Relaxed structures: Hf2Ti3SiCN3

Hydrostatic pressure was applied to Hf2Ti3SiCN3. The atoms and the lattice relaxed at each pressure.

Hf2Ti3SiCN3 (Imm2), at 1.5 GPa, relaxed in PBEsol (VASP):
{"group": "Imm2", "cell": {"a": 3.128, "b": 4.413, "c": 18.033}, "sites": [["C", "2a", 0, 0, 0.9034], ["Hf", "2b", 0, 0.5, 0.3132], ["Hf", "2b", 0, 0.5, 0.7249], ["N", "2a", 0, 0, 0.3103], ["N", "2a", 0, 0, 0.4821], ["N", "2a", 0, 0, 0.7335], ["Si", "2a", 0, 0, 0.1018], ["Ti", "2b", 0, 0.5, 0.0511], ["Ti", "2b", 0, 0.5, 0.4805], ["Ti", "2b", 0, 0.5, 0.8991]]}

Hf2Ti3SiCN3 (Imm2), at 3 GPa, relaxed in PBEsol (VASP):
{"group": "Imm2", "cell": {"a": 3.12, "b": 4.409, "c": 17.914}, "sites": [["C", "2a", 0, 0, 0.9034], ["Hf", "2b", 0, 0.5, 0.3129], ["Hf", "2b", 0, 0.5, 0.7243], ["N", "2a", 0, 0, 0.3102], ["N", "2a", 0, 0, 0.4826], ["N", "2a", 0, 0, 0.7324], ["Si", "2a", 0, 0, 0.1017], ["Ti", "2b", 0, 0.5, 0.0523], ["Ti", "2b", 0, 0.5, 0.481], ["Ti", "2b", 0, 0.5, 0.8992]]}

Hf2Ti3SiCN3 (Imm2), at 4.5 GPa, relaxed in PBEsol (VASP):
{"group": "Imm2", "cell": {"a": 3.113, "b": 4.405, "c": 17.795}, "sites": [["C", "2a", 0, 0, 0.9034], ["Hf", "2b", 0, 0.5, 0.3125], ["Hf", "2b", 0, 0.5, 0.7237], ["N", "2a", 0, 0, 0.3102], ["N", "2a", 0, 0, 0.4831], ["N", "2a", 0, 0, 0.7312], ["Si", "2a", 0, 0, 0.1015], ["Ti", "2b", 0, 0.5, 0.0535], ["Ti", "2b", 0, 0.5, 0.4814], ["Ti", "2b", 0, 0.5, 0.8994]]}

Hf2Ti3SiCN3 (Imm2), at 6 GPa, relaxed in PBEsol (VASP):
{"group": "Imm2", "cell": {"a": 3.106, "b": 4.402, "c": 17.671}, "sites": [["C", "2a", 0, 0, 0.9033], ["Hf", "2b", 0, 0.5, 0.3121], ["Hf", "2b", 0, 0.5, 0.7231], ["N", "2a", 0, 0, 0.3102], ["N", "2a", 0, 0, 0.4838], ["N", "2a", 0, 0, 0.73], ["Si", "2a", 0, 0, 0.1013], ["Ti", "2b", 0, 0.5, 0.0548], ["Ti", "2b", 0, 0.5, 0.4819], ["Ti", "2b", 0, 0.5, 0.8996]]}
